Orthorhombic CdFeTi2O6 from first principles

The starting structure is that of CdTiO3 (Pmc21), with the Cd on one of its sites replaced by Fe.

Method
VASP relaxed the atoms and the lattice in PBE+U, with PBE PAW potentials (O, Ti_pv, Fe_pv, Cd), a 520 eV cutoff, Gaussian smearing of 0.05 eV, U = 5.3 eV on Fe d and 3×4×4 k-points along the computed cell's own vectors. r2SCAN was run once at that geometry, with no U, from the same starting spins. The spins are collinear and spin–orbit coupling is left out, so no moment has an orbital part. An atom's moment is the part within a sphere round it, so the atoms' moments needn't add up to the cell's. In a test, such moments on V to Ni lay typically 0.2 to 0.4 μB from measured ordered moments. In a test, a search of spin orders like the one below ended with antiparallel spins for three in four known antiferromagnets, and with parallel ones for seven in eight ferromagnets.

Computing times, on virtual CPUs of a shared Intel Xeon server
Method | k-points | Work | Runs | Total CPU time
PBE+U (VASP) | 3×4×4 | 1 cell of 20 atoms, relaxed | 6 | 92 min
r2SCAN (VASP) | 3×4×4 | 1 cell of 20 atoms, fixed geometry | 1 | 41 min
A total includes any relaxation, mostly from another method's geometry, and further runs for band edges, spin states, other properties or references, whose cells and meshes can differ.

The PBE+U formation energy is against the pure elements, each relaxed by the same method but with no U on Fe. It includes the fitted corrections of Wang et al. (2021) that the Materials Project uses: −0.687 eV for each O and −2.256 eV for each Fe. In a test on known compounds, such values lay typically 0.05 eV per atom from measured enthalpies, and over 0.18 in one case of ten. It doesn't show whether the crystal is stable against other compounds.

Results
Net spin moment of the 20-atom cell: PBE+U gives 0.00 μB, r2SCAN gives 0.00 μB
Formation energy: PBE+U gives −2.642 eV/atom
Volume: PBE+U gives 10.94 Å³ per atom

In PBE+U the state given has antiparallel spins that cancel, and a gap at the computed k-points. Its spins started with sizes of 5 μB on Fe. The crystal was first relaxed from a start with parallel spins, and one other pattern of signs was then tried at that geometry. That lay 2 meV per atom of Fe below the first state, so it was relaxed in its turn and is the one given. The first had parallel spins, with a net moment of 8.00 μB for this cell. So small a difference leaves the true order open. The relaxation kept the symmetry of the atoms and their starting spins. Any distortions of under 0.02 Å were then averaged out.

Structure
The crystal is orthorhombic (Pmc21). Its 20-atom cell in POSCAR format:
CdFeTi2O6
1.0
7.617 0 0
0 5.275 0
0 0 5.4475
O Ti Fe Cd
12 4 2 2
Direct
0.7886 0.0659 0.8323
0.2114 0.9341 0.3323
0.7886 0.9341 0.3323
0.2114 0.0659 0.8323
0.6846 0.4405 0.4453
0.3154 0.5595 0.9453
0.6846 0.5595 0.9453
0.3154 0.4405 0.4453
0.5 0.1323 0.0984
0.5 0.8677 0.5984
0 0.3304 0.1809
0 0.6696 0.6809
0.2594 0.7601 0.6669
0.7406 0.2399 0.1669
0.2594 0.2399 0.1669
0.7406 0.7601 0.6669
0.5 0.2726 0.7114
0.5 0.7274 0.2114
0 0.7478 0.1103
0 0.2522 0.6103

Spin moments in μB, in the same order of atoms:
PBE+U: 0.01 −0.01 −0.01 0.01 0.00 0.00 0.00 0.00 0.00 0.00 0.00 0.00 −0.01 0.01 0.01 −0.01 3.75 −3.75 0.00 0.00
r2SCAN: 0.03 −0.03 −0.03 0.03 0.00 0.00 0.00 0.00 −0.01 0.01 0.00 0.00 −0.02 0.02 0.02 −0.02 3.67 −3.67 0.00 0.00